Orthorhombic Ca2MgTe3 from first principles

This crystal was built from MgTe (P63mc) by replacing 66.7% of the Mg by Ca in an ordered pattern.

VASP relaxed the cell in r2SCAN, with PBE PAW potentials (Mg, Ca_sv, Te), a 450 eV cutoff, Gaussian smearing of 0.02 eV. That geometry also served for the hybrid HSE06 (VASP). A copy was also relaxed with PBEsol (VASP).

Computing times, on virtual CPUs of a shared Intel Xeon server
Method | k-points | One run
r2SCAN (VASP) | 4×4×4 | 4 min on 4 CPUs
PBEsol (VASP) | 4×4×4 | 4.9 min on 1 CPU
HSE06 (VASP) | 2×2×2 | 9.3 min on 2 CPUs
HSEsol (VASP) | 2×2×2 | 11 min on 2 CPUs
One run is the wall time to compute the 12-atom cell from scratch, at fixed geometry with those k-points, plus any analysis of its bands, orbitals and charges, which differs between methods.

The cell's proportions changed by 37% as it relaxed. Spin-orbit coupling is left out of the properties listed below, though the crystal holds Te.

The crystal is orthorhombic (Cmcm). Its primitive cell in fractional coordinates:
a, b, c = 6.302, 8.999, 9.102 Å; α, β, γ = 120.38°, 90°, 90°
Mg 0.935 0.3333 0.003
Mg 0.435 0.3333 0.3303
Ca 0.935 0.661 0.6609
Ca 0.935 0.0056 0.3332
Ca 0.435 0.0056 0.6724
Ca 0.435 0.661 0.0001
Te 0.435 0.3333 0.0236
Te 0.435 0.6467 0.6491
Te 0.435 0.02 0.3358
Te 0.935 0.02 0.6842
Te 0.935 0.3333 0.3097
Te 0.935 0.6467 0.9975

At 0 K, r2SCAN finds it unstable, with imaginary vibration at the zone centre (down to 68i cm⁻¹), though PBEsol finds no imaginary vibration at the zone centre.

Band gap (eV): r2SCAN gives 2.30, HSE06 gives 2.67, PBEsol gives 1.82
Formation energy (eV/atom): r2SCAN gives −1.497, PBEsol gives −1.246
Volume per atom (Å³): r2SCAN gives 37.11, PBEsol gives 36.04
Bulk modulus (GPa): PBEsol gives 33
Harmonic-mean hole mass (m_e): r2SCAN gives 0.38, PBEsol gives 0.33
Mean electronic permittivity: PBEsol gives 5.59

In r2SCAN the valence edge is mainly Te p.